Relaxed structures: ZnSnO2

Hydrostatic pressure was applied to ZnSnO2. The atoms and the lattice relaxed at each pressure.

ZnSnO2 (Imma), unstable to distortion according to a learned potential, relaxed in r2SCAN (VASP):
{"group": "Imma", "cell": {"a": 5.446, "b": 5.534, "c": 9.162}, "sites": [["O", "8g", 0.25, 0.0072, 0.25], ["Sn", "4e", 0, 0.25, 0.3721], ["Zn", "4e", 0, 0.25, 0.7889]]}

ZnSnO2 (Imma), unstable to distortion according to a learned potential, relaxed in PBE (VASP):
{"group": "Imma", "cell": {"a": 5.543, "b": 5.604, "c": 9.649}, "sites": [["O", "8g", 0.25, 0.0055, 0.25], ["Sn", "4e", 0, 0.25, 0.3675], ["Zn", "4e", 0, 0.25, 0.7871]]}

ZnSnO2 (Imma), unstable to distortion according to a learned potential, relaxed in PBEsol (SIESTA):
{"group": "Imma", "cell": {"a": 5.488, "b": 5.557, "c": 8.818}, "sites": [["O", "8g", 0.25, 0.0047, 0.25], ["Sn", "4e", 0, 0.25, 0.3797], ["Zn", "4e", 0, 0.25, 0.7939]]}

ZnSnO2 (Imma), at 2 GPa, relaxed in r2SCAN (VASP):
{"group": "Imma", "cell": {"a": 5.417, "b": 5.516, "c": 8.587}, "sites": [["O", "8g", 0.25, 0.0083, 0.25], ["Sn", "4e", 0, 0.25, 0.3795], ["Zn", "4e", 0, 0.25, 0.7923]]}

ZnSnO2 (Imma), at 2 GPa, relaxed in PBE (VASP):
{"group": "Imma", "cell": {"a": 5.513, "b": 5.587, "c": 8.719}, "sites": [["O", "8g", 0.25, 0.007, 0.25], ["Sn", "4e", 0, 0.25, 0.379], ["Zn", "4e", 0, 0.25, 0.7903]]}

ZnSnO2 (Imma), at 4 GPa, relaxed in r2SCAN (VASP):
{"group": "Imma", "cell": {"a": 5.395, "b": 5.499, "c": 8.256}, "sites": [["O", "8g", 0.25, 0.0091, 0.25], ["Sn", "4e", 0, 0.25, 0.3839], ["Zn", "4e", 0, 0.25, 0.7948]]}

ZnSnO2 (Imma), at 4 GPa, relaxed in PBE (VASP):
{"group": "Imma", "cell": {"a": 5.486, "b": 5.571, "c": 8.309}, "sites": [["O", "8g", 0.25, 0.008, 0.25], ["Sn", "4e", 0, 0.25, 0.3845], ["Zn", "4e", 0, 0.25, 0.7932]]}

ZnSnO2 (Imma), at 6 GPa, relaxed in r2SCAN (VASP):
{"group": "Imma", "cell": {"a": 5.367, "b": 5.482, "c": 8.036}, "sites": [["O", "8g", 0.25, 0.0096, 0.25], ["Sn", "4e", 0, 0.25, 0.3871], ["Zn", "4e", 0, 0.25, 0.7986]]}

ZnSnO2 (Imma), at 6 GPa, relaxed in PBE (VASP):
{"group": "Imma", "cell": {"a": 5.46, "b": 5.555, "c": 8.039}, "sites": [["O", "8g", 0.25, 0.0086, 0.25], ["Sn", "4e", 0, 0.25, 0.3883], ["Zn", "4e", 0, 0.25, 0.7963]]}

ZnSnO2 (Imma), at 6 GPa, relaxed in PBEsol (SIESTA):
{"group": "Imma", "cell": {"a": 5.415, "b": 5.513, "c": 7.748}, "sites": [["O", "8g", 0.25, 0.0062, 0.25], ["Sn", "4e", 0, 0.25, 0.3949], ["Zn", "4e", 0, 0.25, 0.8057]]}
